Relaxed structures: ScInGa2O6

In ScInGa2O6, every O atom was replaced by S or Se. Each began in the structure of ScInGa2O6, and the atoms and the lattice relaxed within its symmetry.

ScInGa2O6 (R3), relaxed in WC (SIESTA):
{"group": "R3", "cell": {"a": 5.213, "c": 14.043}, "sites": [["Ga", "3a", 0, 0, 0.3526], ["Ga", "3a", 0, 0, 0.6498], ["In", "3a", 0, 0, 0.864], ["O", "9b", 0.0243, 0.3885, 0.9191], ["O", "9b", 0.0321, 0.6751, 0.4117], ["Sc", "3a", 0, 0, 0.1412]]}

ScInGa2S6 (R3), relaxed in WC (SIESTA):
{"group": "R3", "cell": {"a": 6.337, "c": 17.188}, "sites": [["Ga", "3a", 0, 0, 0.3512], ["Ga", "3a", 0, 0, 0.6531], ["In", "3a", 0, 0, 0.8586], ["S", "9b", 0.022, 0.3088, 0.2513], ["S", "9b", 0.0307, 0.6727, 0.4121], ["Sc", "3a", 0, 0, 0.1469]]}

ScInGa2Se6 (R3), relaxed in WC (SIESTA):
{"group": "R3", "cell": {"a": 6.684, "c": 18.11}, "sites": [["Ga", "3a", 0, 0, 0.3456], ["Ga", "3a", 0, 0, 0.65], ["In", "3a", 0, 0, 0.1431], ["Sc", "3a", 0, 0, 0.852], ["Se", "9b", 0.0045, 0.6954, 0.2539], ["Se", "9b", 0.0448, 0.3575, 0.4159]]}
